Relaxed structures: LiRuO3

One point defect at a time was put into LiRuO3: Ru-on-Li antisite; O vacancy (site 1 of 2); O vacancy (site 2 of 2). The perfect cell has 30 atoms. Its lattice was held, and the atoms relaxed.

A neutral Ru-on-Li antisite in LiRuO3 (C2/m), 30-atom cell, relaxed in r2SCAN:
30
Lattice="-1.1699 -4.2492 -4.8387 -1.1699 4.2492 -4.8387 6.2282 0 -4.7313" pbc="T T T"
O 4.109 1.624 -10.963
O 4.085 -1.581 -10.92
O 1.583 -0.022 -10.755
Li 5.019 -2.9 -9.585
Li 2.646 -1.273 -9.591
Li 2.631 1.349 -9.591
Li 5.005 2.976 -9.585
O -1.331 -0.022 -8.529
O 1.032 -1.7 -8.362
O 3.626 0.012 -8.447
O 1.079 1.616 -8.269
O 3.566 2.668 -8.256
O 3.542 -2.625 -8.213
Ru -0.597 1.213 -7.311
Ru 1.96 3.018 -7.256
Ru -0.537 -1.231 -7.189
Ru 4.41 -1.191 -7.169
Ru 4.41 1.23 -7.169
Ru 2.02 -3.037 -7.133
O 0.343 -2.634 -6.176
O 2.789 -1.568 -6.135
O 2.75 1.611 -6.092
O 0.391 2.549 -6.083
O 0.287 0.069 -5.966
O 5.194 0.012 -5.89
Li 1.296 -1.526 -4.803
Ru 1.296 1.25 -4.803
O 2.305 0.069 -3.64
O -0.197 -1.568 -3.47
O -0.158 1.611 -3.514

A neutral Ru-on-Li antisite in LiRuO3 (C2/m), 30-atom cell, relaxed in PBEsol:
30
Lattice="-1.1751 -4.2389 -4.8392 -1.1751 4.2389 -4.8392 6.2203 0 -4.7232" pbc="T T T"
O 4.087 1.617 -10.962
O 4.071 -1.575 -10.917
O 1.567 -0.024 -10.755
Li 5.009 -2.893 -9.575
Li 2.634 -1.273 -9.585
Li 2.616 1.346 -9.589
Li 4.992 2.966 -9.578
O -1.337 -0.024 -8.524
O 1.014 -1.706 -8.362
O 3.617 0.013 -8.437
O 1.071 1.609 -8.265
O 3.538 -2.622 -8.202
O 3.554 2.664 -8.246
Ru -0.599 1.214 -7.308
Ru -0.547 -1.228 -7.191
Ru 4.4 -1.193 -7.162
Ru 4.4 1.228 -7.162
Ru 1.952 3.011 -7.25
Ru 2.004 -3.025 -7.132
O 0.334 -2.63 -6.175
O 2.771 -1.557 -6.143
O 2.746 1.614 -6.087
O 0.391 2.533 -6.079
O 0.275 0.076 -5.967
O 5.184 0.013 -5.888
Li 1.29 -1.528 -4.801
Ru 1.29 1.239 -4.801
O 2.305 0.076 -3.634
O -0.191 -1.557 -3.458
O -0.166 1.614 -3.515

A neutral O vacancy (site 1 of 2) in LiRuO3 (C2/m), 30-atom cell, relaxed in r2SCAN:
29
Lattice="-1.1699 -4.2492 -4.8387 -1.1699 4.2492 -4.8387 6.2282 0 -4.7313" pbc="T T T"
O 4.073 -1.592 -10.986
O 4.073 1.592 -10.986
O 1.589 0 -10.738
Li 4.89 -2.817 -9.685
Li 4.89 2.817 -9.685
Li 2.566 -1.333 -9.61
Li 2.566 1.333 -9.61
O 3.694 0 -8.522
O 3.535 -2.676 -8.25
O 1.083 -1.623 -8.246
O 1.083 1.623 -8.246
O 3.535 2.676 -8.25
Ru 1.966 -3.044 -7.185
Ru -0.478 -1.284 -7.166
Ru 4.396 -1.237 -7.218
Ru 4.396 1.237 -7.218
Ru -0.478 1.284 -7.166
Ru 1.966 3.044 -7.185
O 2.828 -1.584 -6.165
O 2.828 1.584 -6.165
O 0.415 -2.623 -6.071
O 0.415 2.623 -6.071
O 0.213 0 -5.923
O 5.176 0 -5.922
Li 1.35 -1.339 -4.781
Li 1.35 1.339 -4.781
O 2.329 0 -3.612
O -0.211 -1.73 -3.449
O -0.211 1.73 -3.449

A neutral O vacancy (site 1 of 2) in LiRuO3 (C2/m), 30-atom cell, relaxed in PBEsol:
29
Lattice="-1.1751 -4.2389 -4.8392 -1.1751 4.2389 -4.8392 6.2203 0 -4.7232" pbc="T T T"
O 4.083 -1.575 -10.979
O 4.083 1.575 -10.979
O 1.569 0 -10.753
Li 4.92 -2.824 -9.662
Li 4.92 2.824 -9.662
Li 2.562 -1.324 -9.599
Li 2.562 1.324 -9.599
O 3.695 0 -8.508
O 3.515 -2.659 -8.22
O 1.061 -1.587 -8.242
O 1.061 1.587 -8.242
O 3.515 2.659 -8.22
Ru 1.922 -3.02 -7.161
Ru -0.507 -1.2 -7.205
Ru 4.401 -1.244 -7.212
Ru -0.507 1.2 -7.205
Ru 4.401 1.244 -7.212
Ru 1.922 3.02 -7.161
O 2.824 -1.581 -6.171
O 2.824 1.581 -6.171
O 0.398 -2.676 -6.084
O 0.398 2.676 -6.084
O 0.244 0 -5.917
O 5.154 0 -5.917
Li 1.324 -1.353 -4.779
Li 1.324 1.353 -4.779
O 2.324 0 -3.595
O -0.219 -1.742 -3.456
O -0.219 1.742 -3.456

A neutral O vacancy (site 2 of 2) in LiRuO3 (C2/m), 30-atom cell, relaxed in r2SCAN:
29
Lattice="-1.1699 -4.2492 -4.8387 -1.1699 4.2492 -4.8387 6.2282 0 -4.7313" pbc="T T T"
O 4.099 -1.616 -10.959
O 1.556 -0.028 -10.745
Li 2.573 -1.411 -9.651
Li 2.381 1.259 -9.463
O 3.72 0.014 -8.57
O -1.315 -0.005 -8.485
O 0.987 1.676 -8.27
O 3.595 -2.681 -8.225
O 1.135 -1.565 -8.202
O 3.526 2.63 -8.241
Ru 4.415 -1.192 -7.281
Ru 1.978 -3.034 -7.189
Ru -0.504 -1.228 -7.22
Ru -0.557 1.238 -7.236
Ru 4.421 1.224 -7.196
Ru 1.913 3.031 -7.191
O 0.388 -2.633 -6.164
O 2.77 1.555 -6.196
O 0.292 2.667 -6.16
O 2.989 -1.705 -6.11
O 5.19 -0.069 -5.935
O 0.177 0.037 -5.929
Li -1.141 -2.912 -4.886
Li 1.291 -1.289 -4.808
Li 1.283 1.361 -4.8
Li -1.11 3.033 -4.753
O 2.344 0.029 -3.626
O -0.218 -1.583 -3.499
O -0.187 1.603 -3.446

A neutral O vacancy (site 2 of 2) in LiRuO3 (C2/m), 30-atom cell, relaxed in PBEsol:
29
Lattice="-1.1751 -4.2389 -4.8392 -1.1751 4.2389 -4.8392 6.2203 0 -4.7232" pbc="T T T"
O 4.076 -1.612 -10.952
O 1.532 -0.031 -10.744
Li 2.562 -1.403 -9.637
Li 2.385 1.263 -9.471
O -1.319 -0.007 -8.492
O 3.699 0.01 -8.541
O 0.987 1.673 -8.265
O 3.593 -2.686 -8.2
O 1.125 -1.556 -8.19
O 3.521 2.625 -8.227
Ru 4.425 -1.207 -7.261
Ru 1.966 -3.021 -7.185
Ru -0.523 -1.223 -7.217
Ru -0.571 1.245 -7.247
Ru 4.406 1.21 -7.184
Ru 1.907 3.02 -7.194
O 0.374 -2.622 -6.167
O 2.761 1.547 -6.194
O 0.279 2.664 -6.176
O 2.975 -1.699 -6.107
O 5.186 -0.072 -5.925
O 0.151 0.048 -5.931
Li -1.149 -2.904 -4.891
Li 1.297 -1.282 -4.821
Li 1.272 1.365 -4.796
Li -1.118 3.011 -4.759
O 2.347 0.033 -3.625
O -0.211 -1.578 -3.507
O -0.195 1.596 -3.438
